Relaxed structures: Ti3Rh5

The amount of Hf in Ti3Rh5 was varied, by putting it in place of one Ti atom (12-fold site) in cells of 32 and 16 atoms. In each cell the atoms and the lattice relaxed.

Hf substituting for Ti (12-fold site) in Ti3Rh5 (Pbam), 8.33% Hf, relaxed in PBE (VASP):
32
Lattice="-5.4296 0.0045 -4.1295 5.4296 -0.0045 -4.1295 0.0088 -10.5378 0" pbc="T T T"
Rh -1.008 -9.41 -6.194
Hf 1.843 -9.028 -6.194
Ti -0.869 -6.78 -6.194
Rh 1.692 -6.34 -6.194
Rh -1.692 -4.139 -6.194
Ti 0.877 -3.76 -6.194
Ti -1.831 -1.529 -6.194
Rh 1.013 -1.157 -6.194
Rh -4.911 -8 -4.176
Rh -2.172 -7.759 -4.159
Rh -2.679 -0.043 -4.157
Rh 0.519 -8.004 -4.083
Rh 3.258 -7.764 -4.1
Ti -2.702 -5.264 -4.134
Ti 2.728 -5.268 -4.125
Rh 0.002 -5.247 -4.126
Rh -3.274 -2.789 -4.131
Rh 2.156 -2.793 -4.128
Rh -0.558 -2.487 -4.122
Rh 4.872 -2.491 -4.136
Ti 0.009 -0.013 -4.118
Rh 2.75 -0.048 -4.102
Rh -0.943 -9.419 -2.065
Ti 1.848 -9.019 -2.065
Ti -0.882 -6.781 -2.065
Rh 1.697 -6.383 -2.065
Rh -1.693 -4.131 -2.065
Ti 0.877 -3.76 -2.065
Ti -1.84 -1.52 -2.065
Rh 1.024 -1.144 -2.065
Rh 0.002 -5.247 -0.004
Ti 0.009 -0.013 -0.011

Hf substituting for Ti (12-fold site) in Ti3Rh5 (Pbam), 16.7% Hf, relaxed in PBE (VASP):
16
Lattice="0 0 4.1367 5.4508 -0.0088 0 -0.017 10.5805 0" pbc="T T T"
Rh 0.478 2.583 0
Rh 3.254 2.791 0
Ti 2.733 5.293 0
Rh 5.441 5.324 0
Rh 2.139 7.763 0
Rh 4.867 8.077 0
Rh 2.774 10.489 0
Ti -0.007 10.552 0
Rh 4.494 1.117 2.068
Hf 1.847 1.514 2.068
Ti 4.562 3.768 2.068
Rh 1.684 4.222 2.068
Rh 3.737 6.426 2.068
Ti 0.861 6.798 2.068
Ti 3.588 9.031 2.068
Rh 1.002 9.406 2.068
